Relaxed structures: Hf2Ti3Al2C3

In Hf2Ti3Al2C3, one Ti atom in 12 (3-fold site) was replaced by Sc or Ta. All runs used one cell of 40 atoms, in which the atoms and the lattice relaxed.

Sc substituting for Ti (3-fold site) in Hf2Ti3Al2C3 (R-3m), 1 in 12, relaxed in r2SCAN:
{"group": "R3m", "cell": {"a": 6.339, "c": 49.621}, "sites": [["Al", "3a", 0, 0, 0.0984], ["Al", "3a", 0, 0, 0.9013], ["Al", "9b", 0.0032, 0.5016, 0.0982], ["Al", "9b", 0.1786, 0.3571, 0.2357], ["C", "3a", 0, 0, 0.3589], ["C", "3a", 0, 0, 0.4996], ["C", "3a", 0, 0, 0.6416], ["C", "9b", 0.0001, 0.5001, 0.359], ["C", "9b", 0.008, 0.504, 0.499], ["C", "9b", 0.1671, 0.3341, 0.9746], ["Hf", "3a", 0, 0, 0.2833], ["Hf", "3a", 0, 0, 0.7167], ["Hf", "9b", 0.0004, 0.5002, 0.2838], ["Hf", "9b", 0.1667, 0.3334, 0.05], ["Sc", "3a", 0, 0, 0.1915], ["Ti", "3a", 0, 0, 0.0002], ["Ti", "3a", 0, 0, 0.8096], ["Ti", "9b", 0.0001, 0.5, 0.1887], ["Ti", "9b", 0.0003, 0.5002, 0.0002], ["Ti", "9b", 0.0014, 0.5007, 0.8104]]}

Sc substituting for Ti (3-fold site) in Hf2Ti3Al2C3 (R-3m), 1 in 12, relaxed in PBEsol:
{"group": "R3m", "cell": {"a": 6.297, "c": 49.372}, "sites": [["Al", "3a", 0, 0, 0.0984], ["Al", "3a", 0, 0, 0.9012], ["Al", "9b", 0.0029, 0.5014, 0.0983], ["Al", "9b", 0.1766, 0.3531, 0.2357], ["C", "3a", 0, 0, 0.3587], ["C", "3a", 0, 0, 0.4996], ["C", "3a", 0, 0, 0.6418], ["C", "9b", 0.0001, 0.5001, 0.3588], ["C", "9b", 0.0076, 0.5038, 0.499], ["C", "9b", 0.167, 0.334, 0.9749], ["Hf", "3a", 0, 0, 0.2835], ["Hf", "3a", 0, 0, 0.7166], ["Hf", "9b", 0.0002, 0.5001, 0.284], ["Hf", "9b", 0.1667, 0.3334, 0.0499], ["Sc", "3a", 0, 0, 0.1913], ["Ti", "3a", 0, 0, 0.0002], ["Ti", "3a", 0, 0, 0.8097], ["Ti", "9b", 0.0002, 0.5001, 0.0002], ["Ti", "9b", 0.001, 0.5005, 0.8105], ["Ti", "9b", 0.1667, 0.3333, 0.5219]]}

Ta substituting for Ti (3-fold site) in Hf2Ti3Al2C3 (R-3m), 1 in 12, relaxed in r2SCAN:
{"group": "R3m", "cell": {"a": 6.32, "c": 49.4}, "sites": [["Al", "3a", 0, 0, 0.0984], ["Al", "3a", 0, 0, 0.9015], ["Al", "9b", 0.0007, 0.5003, 0.9015], ["Al", "9b", 0.0017, 0.5009, 0.0985], ["C", "3a", 0, 0, 0.3589], ["C", "3a", 0, 0, 0.5001], ["C", "3a", 0, 0, 0.6411], ["C", "9b", 0.0001, 0.5, 0.5001], ["C", "9b", 0.0001, 0.5001, 0.6411], ["C", "9b", 0.0002, 0.5001, 0.3589], ["Hf", "3a", 0, 0, 0.2833], ["Hf", "3a", 0, 0, 0.7169], ["Hf", "9b", 0.0001, 0.5001, 0.7168], ["Hf", "9b", 0.1667, 0.3334, 0.6166], ["Ta", "3a", 0, 0, 0.8101], ["Ti", "3a", 0, 0, 0.1891], ["Ti", "3a", 0, 0, 0], ["Ti", "9b", 0.0016, 0.5008, 0.1896], ["Ti", "9b", 0.1667, 0.3335, 0.3334], ["Ti", "9b", 0.167, 0.334, 0.1438]]}

Ta substituting for Ti (3-fold site) in Hf2Ti3Al2C3 (R-3m), 1 in 12, relaxed in PBEsol:
{"group": "R3m", "cell": {"a": 6.282, "c": 49.144}, "sites": [["Al", "3a", 0, 0, 0.0985], ["Al", "3a", 0, 0, 0.9016], ["Al", "9b", 0.1668, 0.3336, 0.4319], ["Al", "9b", 0.1676, 0.3352, 0.2349], ["C", "3a", 0, 0, 0.3587], ["C", "3a", 0, 0, 0.4999], ["C", "3a", 0, 0, 0.6413], ["C", "9b", 0.0004, 0.5002, 0.4999], ["C", "9b", 0.1667, 0.3334, 0.692], ["C", "9b", 0.1668, 0.3336, 0.9746], ["Hf", "3a", 0, 0, 0.2833], ["Hf", "3a", 0, 0, 0.7166], ["Hf", "9b", 0, 0.5, 0.7166], ["Hf", "9b", 0.1667, 0.3334, 0.6167], ["Ta", "3a", 0, 0, 0.1898], ["Ti", "3a", 0, 0, 0.8109], ["Ti", "3a", 0, 0, 0], ["Ti", "9b", 0.0002, 0.5001, 0], ["Ti", "9b", 0.0006, 0.5003, 0.1894], ["Ti", "9b", 0.1675, 0.3349, 0.1439]]}
